Relaxed structures: Ba2HgAsSb

Films of Ba2HgAsSb were cut with (010) or (100) faces. Each has the bulk's composition, and bare surfaces. Indices refer to the conventional cell of the ordered crystal (P21/m). The in-plane lattice was held at the bulk's, and all atoms relaxed.

Ba2HgAsSb (P21/m), relaxed in PBEsol:
{"group": "P2_1/m", "cell": {"a": 7.952, "b": 4.715, "c": 9.765, "beta": 105.51}, "sites": [["As", "2e", 0.1539, 0.25, 0.174], ["Ba", "2e", 0.1878, 0.75, 0.4009], ["Ba", "2e", 0.2377, 0.75, 0.9718], ["Hg", "2e", 0.4862, 0.25, 0.269], ["Sb", "2e", 0.3078, 0.25, 0.6969]]}

The (010) surface of Ba2HgAsSb (P21/m), 14.1 Å film, relaxed in HSE06:
30
Lattice="10.0159 -0.1021 0 -2.2611 7.8562 0 0 0 24.7879" pbc="T T F"
As 1.307 1.06 6.284
Sb 6.237 2.846 6.533
Ba 4.275 5.745 6.605
Ba -1.495 5.883 6.655
Hg 1.459 3.423 6.874
Ba 3.69 1.227 8.589
Ba 9.013 1.605 8.692
Sb 1.428 5.472 8.704
As 6.256 6.469 8.909
Hg 6.167 3.854 9.092
As 1.416 1.261 11.028
Hg 1.505 3.81 11.086
Ba -1.521 6.067 11.275
Ba 4.196 6.319 11.342
Sb 6.367 2.294 11.397
Ba 3.559 1.435 13.446
Sb 1.388 5.46 13.391
Ba 9.276 1.687 13.513
Hg 6.249 3.944 13.702
As 6.338 6.493 13.76
Hg 1.588 3.9 15.696
As 1.499 1.285 15.879
Sb 6.327 2.283 16.084
Ba -1.259 6.149 16.096
Ba 4.065 6.527 16.199
Hg 6.296 4.331 17.914
Ba 9.249 1.871 18.132
Ba 3.48 2.009 18.183
Sb 1.518 4.909 18.255
As 6.448 6.694 18.504

The (010) surface of Ba2HgAsSb (P21/m), 14.1 Å film, relaxed in PBEsol:
30
Lattice="9.7678 0.0021 0 -2.1258 7.6613 0 0 0 24.7879" pbc="T T F"
As 1.36 1.016 6.359
Sb 6.068 2.868 6.543
Ba 4.172 5.805 6.615
Ba -1.37 5.706 6.682
Hg 1.553 3.389 6.901
Ba 3.671 1.28 8.701
Ba 8.856 1.759 8.723
Sb 1.465 5.38 8.791
As 6.163 6.488 8.898
Hg 6.021 3.904 9.075
As 1.397 1.178 11.062
Hg 1.564 3.709 11.112
Ba -1.418 5.853 11.266
Ba 4.142 6.205 11.32
Sb 6.208 2.341 11.36
Sb 1.434 5.323 13.428
Ba 3.5 1.458 13.468
Ba 9.06 1.811 13.522
Hg 6.078 3.954 13.676
As 6.245 6.485 13.726
Hg 1.621 3.76 15.713
As 1.479 1.175 15.89
Sb 6.177 2.283 15.997
Ba -1.214 5.905 16.065
Ba 3.971 6.384 16.087
Hg 6.089 4.274 17.887
Ba 9.012 1.957 18.106
Ba 3.47 1.859 18.173
Sb 1.574 4.796 18.245
As 6.282 6.648 18.429

The (010) surface of Ba2HgAsSb (P21/m), 14.1 Å film, relaxed in r2SCAN:
30
Lattice="10.0025 -0.0755 0 -2.2378 7.8096 0 0 0 24.7879" pbc="T T F"
As 1.341 1.078 6.264
Sb 6.241 2.841 6.493
Ba -1.455 5.844 6.619
Ba 4.262 5.774 6.571
Hg 1.484 3.438 6.868
Ba 3.704 1.275 8.615
Ba 9.027 1.661 8.688
Sb 1.442 5.464 8.73
As 6.275 6.479 8.872
Hg 6.178 3.866 9.045
As 1.417 1.246 11.042
Hg 1.523 3.793 11.11
Ba -1.494 6.005 11.258
Ba 4.211 6.26 11.315
Sb 6.35 2.303 11.36
Sb 1.415 5.431 13.428
Ba 3.554 1.474 13.473
Ba 9.259 1.729 13.53
Hg 6.242 3.941 13.678
As 6.348 6.488 13.746
Hg 1.587 3.868 15.743
As 1.49 1.255 15.916
Sb 6.322 2.271 16.058
Ba -1.263 6.073 16.1
Ba 4.061 6.459 16.173
Hg 6.28 4.297 17.92
Ba 9.22 1.89 18.169
Ba 3.503 1.961 18.217
Sb 1.523 4.893 18.295
As 6.424 6.657 18.524

The (100) surface of Ba2HgAsSb (P21/m), 15.3 Å film, relaxed in HSE06:
20
Lattice="4.7455 0 0 0 10.0157 0 0 0 25.9599" pbc="T T F"
As 1.186 1.46 6.253
Ba 3.559 3.614 6.861
Ba 3.559 9.331 6.877
Sb 1.186 6.483 7.6
Hg 1.186 1.548 8.851
Hg 3.559 6.398 9.179
Sb 3.559 1.536 10.467
Ba 1.186 8.634 11.169
Ba 1.186 4.248 11.47
As 3.559 6.403 11.751
As 1.186 9.266 14.209
Ba 3.559 1.404 14.49
Ba 3.559 7.035 14.791
Sb 1.186 4.117 15.492
Hg 1.186 9.271 16.781
Hg 3.559 4.105 17.108
Sb 3.559 9.186 18.36
Ba 1.186 2.039 19.099
Ba 1.186 6.338 19.083
As 3.559 4.193 19.707

The (100) surface of Ba2HgAsSb (P21/m), 15.3 Å film, relaxed in PBEsol:
20
Lattice="4.7141 0.0001 0 0.0001 9.7678 0 0 0 25.9599" pbc="T T F"
As 1.179 1.322 6.317
Ba 3.536 3.447 6.972
Ba 3.536 9.002 7.032
Sb 1.179 6.209 7.737
Hg 1.179 1.455 8.895
Hg 3.536 6.13 9.3
Sb 3.536 1.438 10.499
Ba 1.179 8.371 11.147
Ba 1.179 4.072 11.483
As 3.536 6.187 11.854
As 1.179 9.094 14.105
Ba 3.536 1.441 14.477
Ba 3.536 6.909 14.813
Sb 1.179 4.075 15.461
Hg 1.179 9.151 16.66
Hg 3.536 4.058 17.064
Sb 3.536 9.072 18.223
Ba 1.179 6.279 18.928
Ba 1.179 2.066 18.988
As 3.536 4.191 19.643

The (100) surface of Ba2HgAsSb (P21/m), 15.3 Å film, relaxed in r2SCAN:
20
Lattice="4.7657 0 0 0 10.0025 0 0 0 25.9599" pbc="T T F"
As 1.191 1.448 6.267
Ba 3.574 3.6 6.907
Ba 3.574 9.31 6.916
Sb 1.191 6.464 7.627
Hg 1.191 1.535 8.862
Hg 3.574 6.381 9.201
Sb 3.574 1.519 10.479
Ba 1.191 8.614 11.152
Ba 1.191 4.233 11.458
As 3.574 6.382 11.772
As 1.191 9.266 14.188
Ba 3.574 1.413 14.502
Ba 3.574 7.034 14.808
Sb 1.191 4.127 15.481
Hg 1.191 9.267 16.759
Hg 3.574 4.111 17.097
Sb 3.574 9.184 18.333
Ba 1.191 6.338 19.044
Ba 1.191 2.045 19.053
As 3.574 4.197 19.693
